In6Se5 (C2/m)

This crystal was built from Sc6Se5 (C2/m) by replacing Sc by In.

How was it computed?
Structure relaxed by PBEsol in a DFT program. Relaxed separately: the hybrid HSE06, the machine-learned potential PET-MAD-S 1.6 and r2SCAN.

Computing times, on virtual CPUs of a shared Intel Xeon server
Method | k-points | One run
PBEsol | 6×6×5 | 3.1 min on 1 CPU
r2SCAN | 6×6×5 | 86 s on 2 CPUs
HSE06 | 6×6×5 | 76 s on 12 CPUs
PET-MAD-S 1.6 | n/a | under 1 s on 1 CPU
One run is the wall time to compute the 11-atom cell from scratch, at fixed geometry with those k-points, plus any analysis of its bands, orbitals and charges, which differs between methods.

An atom moved by 0.9 Å as the cell relaxed, so its bonds may not be those that it was built with. A machine-learned potential finds that this structure, once disturbed, distorts and gains at least 38 meV per atom.

Where are the atoms?
data_In6Se5
_symmetry_space_group_name_H-M 'C2/m'
_symmetry_Int_Tables_number 12
_cell_length_a 6.987
_cell_length_b 12.012
_cell_length_c 7.079
_cell_angle_alpha 90
_cell_angle_beta 109.08
_cell_angle_gamma 90
loop_
_atom_site_label
_atom_site_fract_x
_atom_site_fract_y
_atom_site_fract_z
In1 0.3189 0 0.6694
In2 0.2411 0.1646 0.2406
Se1 0 0 0
Se2 0 0.3329 0
Se3 0 0.1731 0.5

What does the calculation predict?
Property | Method and value
Formation energy (eV/atom) | PBEsol gives −0.351, HSE06 gives −0.389, PET-MAD-S 1.6 gives −0.438, r2SCAN gives −0.455
Volume per atom (Å³) | PBEsol gives 25.52, HSE06 gives 26.51, PET-MAD-S 1.6 gives 26.39, r2SCAN gives 26.48
Bulk modulus (GPa) | PBEsol gives 43
Shear modulus (GPa) | PBEsol gives 7
Debye temperature from elasticity (K) | PBEsol gives 118
Highest TO phonon at Γ (cm⁻¹) | PBEsol gives 148, PET-MAD-S 1.6 gives 147, r2SCAN gives 141

It has no band gap in PBEsol. It has none in HSE06 either.

What is known of its stability?
At 0 K, PBEsol finds it unstable, with imaginary vibration at the zone centre (down to 28i cm⁻¹).